Computed properties of TiPdNi2Ge2 (P4mm)

The starting structure is that of PdNiGe (P4/nmm), with 1/2 of the Pd replaced by Ti in one ordered arrangement.

How was it computed?
Structure relaxed by r2SCAN in our DFT code. Relaxed separately: the hybrid HSE06 (our DFT code) and PBEsol (our DFT code).

Computing times, on virtual CPUs of a shared AMD EPYC server
Method | k-points | One run
r2SCAN (our DFT code) | 10×10×6 | 2.1 min on 1 CPU
PBEsol (our DFT code) | 10×10×6 | 92 s on 1 CPU
MN15-L (VASP) | 10×10×6 | not given
r2SCAN (our DFT code, second run) | 10×10×6 | 78 s on 1 CPU
HISS (our DFT code) | 8×8×5 | 1.7 min on 6 CPUs
HSE06 (our DFT code) | 8×8×5 | 92 s on 6 CPUs
PBEsol+DMFT (w2dynamics) | 14×14×8 | not given
One run is the wall time to compute the 6-atom cell from scratch, at fixed geometry with those k-points, plus any analysis of its bands, orbitals and charges, which differs between methods. DMFT's k-points and times are for primitive cells, which can have fewer atoms, and one run covers its bands and all the iterations of its loop.

r2SCAN tends to overstate a metal's moments. HSE06 tends to make a metal's bands too wide and its moments too large, so a GGA is often nearer to measurement. The density of states is a broadened average over interpolated bands, and can be 20% or more from the value at the Fermi level itself. The spins were started parallel, and another order may lie lower.

Where are the atoms?
data_TiPdNi2Ge2
_symmetry_space_group_name_H-M 'P4mm'
_symmetry_Int_Tables_number 99
_cell_length_a 3.662
_cell_length_b 3.662
_cell_length_c 6.211
_cell_angle_alpha 90
_cell_angle_beta 90
_cell_angle_gamma 90
loop_
_atom_site_label
_atom_site_fract_x
_atom_site_fract_y
_atom_site_fract_z
Ti1 0.5 0.5 0.6595
Ni1 0 0.5 0.9951
Ge1 0.5 0.5 0.2465
Ge2 0 0 0.7526
Pd1 0 0 0.3511

What does the calculation predict?
Formation energy (eV/atom): r2SCAN gives −0.456, HSE06 gives −0.535, PBEsol gives −0.505
Spin moment per atom (μB): r2SCAN gives 0.24, HSE06 gives 0.34, PBEsol gives 0.03
Volume per atom (Å³): r2SCAN gives 13.88, HSE06 gives 13.88, PBEsol gives 13.60
Bulk modulus (GPa): r2SCAN gives 160, HSE06 gives 156, PBEsol gives 169
Density of states at E_F (states/eV per atom): r2SCAN gives 0.65, HSE06 gives 0.33, PBEsol gives 1.06
Shear modulus (GPa): r2SCAN gives 55, HSE06 gives 51, PBEsol gives 42

It has no band gap in r2SCAN, and the states at the Fermi level are mainly Ti d and Ni d. It has none in HISS or HSE06 either. Dynamical mean-field theory (PBEsol+DMFT in w2dynamics; U = 8.5 eV and J = 0.93 eV on Ni d; U = 5.1 eV and J = 0.7 eV on Pd d; U = 3.7 eV and J = 0.57 eV on Ti d) describes the paramagnet at 600 K. Such results depend on U and J. The paramagnet is a Fermi liquid. It has a mass enhancement of 1.3 and no large unscreened d moment.

What is known of its stability?
At 0 K, PBEsol finds no imaginary vibration at the zone centre.